Crystal record: K3Na3BiSb (Cm)

This crystal was built from K3Na3Bi2 (P3m1) by replacing 50% of the Bi by Sb in an ordered pattern.

The geometry is from PBEsol (VASP, 450 eV cutoff) under symmetry constraints. Single-point runs followed with the hybrid HSE06 (VASP) and r2SCAN (VASP). Values from the machine-learned potential PET-OMat-S follow a separate relaxation.

Computing times, on virtual CPUs of a shared Intel Xeon server
Method | k-points | One run
PBEsol (VASP) | 5×5×5 | 4.2 min on 12 CPUs
r2SCAN (VASP) | 5×5×5 | 8.6 min on 8 CPUs
HSE06 (VASP) | 3×3×3 | 17 min on 16 CPUs
PET-OMat-S | n/a | under 1 s on 1 CPU
One run is the wall time to compute the 16-atom cell from scratch, at fixed geometry with those k-points, plus any analysis of its bands, orbitals and charges, which differs between methods.

Spin-orbit coupling is left out of the properties listed below, though the crystal holds Bi and Sb.

Property | Method and value
Band gap (eV) | PBEsol gives 0.16, HSE06 gives 0.66, r2SCAN gives 0.62
Formation energy (eV/atom) | PBEsol gives −0.404, PET-OMat-S gives −0.399
Volume per atom (Å³) | PBEsol gives 35.78, PET-OMat-S gives 37.68
Bulk modulus (GPa) | PET-OMat-S gives 13

The PBEsol gap is so narrow that the bands may be crossed or inverted.

At 0 K, PET-OMat-S finds no imaginary vibration at the zone centre.

The crystal is monoclinic (Cm). Its primitive cell in fractional coordinates:
a, b, c = 5.573, 9.646, 12.019 Å; α, β, γ = 113.66°, 103.41°, 90°
Na 0.5784 0.9131 0.1568
Na 0.08 0.4121 0.16
Na 0.4209 0.0847 0.8419
Na 0.9203 0.5898 0.8407
Na 0.1498 0.8129 0.2996
Na 0.6501 0.3204 0.3002
K 0.9981 0.996 0.9961
K 0.5003 0.5022 0.0005
K 0.8327 0.8304 0.6653
K 0.3337 0.336 0.6674
K 0.743 0.0737 0.486
K 0.244 0.5802 0.488
Sb 0.6612 0.6613 0.3224
Sb 0.419 0.7521 0.8381
Bi 0.1602 0.1601 0.3205
Bi 0.9195 0.253 0.839